Relaxed structures: La5Pt2

Films of La5Pt2 with (001) faces were cut to different thicknesses. Each has the bulk's composition, and bare surfaces. The in-plane lattice was held at the bulk's, and all atoms relaxed.

La5Pt2 (C2/c), relaxed in PBEsol (Quantum ESPRESSO):
{"group": "C2/c", "cell": {"a": 17.274, "b": 6.706, "c": 7.26, "beta": 96.84}, "sites": [["La", "4e", 0, 0.0762, 0.25], ["La", "8f", 0.092, 0.3929, 0.9304], ["La", "8f", 0.2191, 0.0711, 0.318], ["Pt", "8f", 0.1107, 0.193, 0.581]]}

The (001) surface of La5Pt2 (C2/c), 3.6 Å film, relaxed in r2SCAN (VASP):
7
Lattice="6.8839 0 0 -3.4419 8.7904 0 0 0 15.5987" pbc="T T F"
La -1.056 8.381 6.073
La 3.432 3.548 7.393
Pt 1.289 1.856 7.652
La 2.662 8.569 7.799
Pt -2.153 6.493 7.947
La -0.01 4.801 8.206
La -1.056 8.758 9.526

The (001) surface of La5Pt2 (C2/c), 3.6 Å film, relaxed in PBEsol (Quantum ESPRESSO):
7
Lattice="6.6988 0 0 -3.3494 8.6399 0 0 0 15.5987" pbc="T T F"
La -1.058 8.22 6.094
La 3.449 3.461 7.344
Pt 1.228 1.843 7.625
La 2.486 8.423 7.799
Pt -2.121 6.363 7.973
La 0.099 4.745 8.255
La -1.058 8.625 9.504

The (001) surface of La5Pt2 (C2/c), 7.2 Å film, relaxed in r2SCAN (VASP):
14
Lattice="6.8839 0 0 -3.4419 8.7904 0 0 0 19.204" pbc="T T F"
La -0.845 7.618 6.662
Pt 1.474 1.649 6.906
La 2.853 4.566 7.252
La 2.8 8.712 7.901
La -0.411 3.519 8.353
Pt -2.338 6.4 8.757
La 2.819 1.297 9.391
La 0.622 6.609 9.813
Pt 5.78 1.506 10.447
La 3.853 4.388 10.85
La -2.8 7.985 11.303
La 0.589 3.34 11.952
Pt 1.968 6.258 12.298
La 4.287 0.289 12.542

The (001) surface of La5Pt2 (C2/c), 7.2 Å film, relaxed in PBEsol (Quantum ESPRESSO):
14
Lattice="6.6988 0 0 -3.3494 8.6399 0 0 0 19.204" pbc="T T F"
La -0.799 7.508 6.671
Pt 1.458 1.642 6.919
La 2.776 4.476 7.287
La 2.701 8.574 7.895
La -0.419 3.48 8.356
Pt -2.276 6.324 8.778
La 2.718 1.27 9.403
La 0.631 6.501 9.801
Pt 5.625 1.447 10.426
La 3.768 4.292 10.848
La -2.701 7.837 11.309
La 0.573 3.295 11.917
Pt 1.891 6.13 12.285
La 4.148 0.264 12.533

The (001) surface of La5Pt2 (C2/c), 10.8 Å film, relaxed in r2SCAN (VASP):
21
Lattice="6.8839 0 0 -3.4419 8.7904 0 0 0 22.8093" pbc="T T F"
La -0.797 7.497 6.683
Pt 1.482 1.651 6.856
La 2.92 4.662 7.262
La 2.828 8.661 7.814
La -0.303 3.524 8.336
Pt -2.217 6.428 8.82
La 2.737 1.267 9.311
La 0.677 6.653 9.985
Pt 5.626 1.451 10.204
La 3.854 4.358 10.766
La -2.969 8.128 11.405
La 0.412 3.107 12.043
Pt 2.184 6.014 12.605
La 4.119 0.812 12.824
La -0.705 6.198 13.498
Pt 1.225 1.037 13.99
La 3.139 3.941 14.473
La 2.828 7.595 14.995
La -0.522 2.802 15.547
Pt -1.96 5.814 15.954
La -0.797 8.759 16.126

The (001) surface of La5Pt2 (C2/c), 10.8 Å film, relaxed in PBEsol (Quantum ESPRESSO):
21
Lattice="6.6988 0 0 -3.3494 8.6399 0 0 0 22.8093" pbc="T T F"
La -0.771 7.377 6.709
Pt 1.464 1.646 6.887
La 2.841 4.571 7.301
La 2.709 8.528 7.805
La -0.325 3.498 8.351
Pt -2.175 6.345 8.862
La 2.633 1.243 9.338
La 0.692 6.544 9.999
Pt 5.483 1.421 10.206
La 3.792 4.266 10.803
La -2.863 7.988 11.405
La 0.442 3.071 12.006
Pt 2.134 5.916 12.603
La 4.041 0.793 12.81
La -0.717 6.094 13.472
Pt 1.175 0.993 13.948
La 3.024 3.839 14.459
La 2.709 7.449 15.004
La -0.508 2.766 15.508
Pt -1.886 5.691 15.922
La -0.771 8.6 16.1
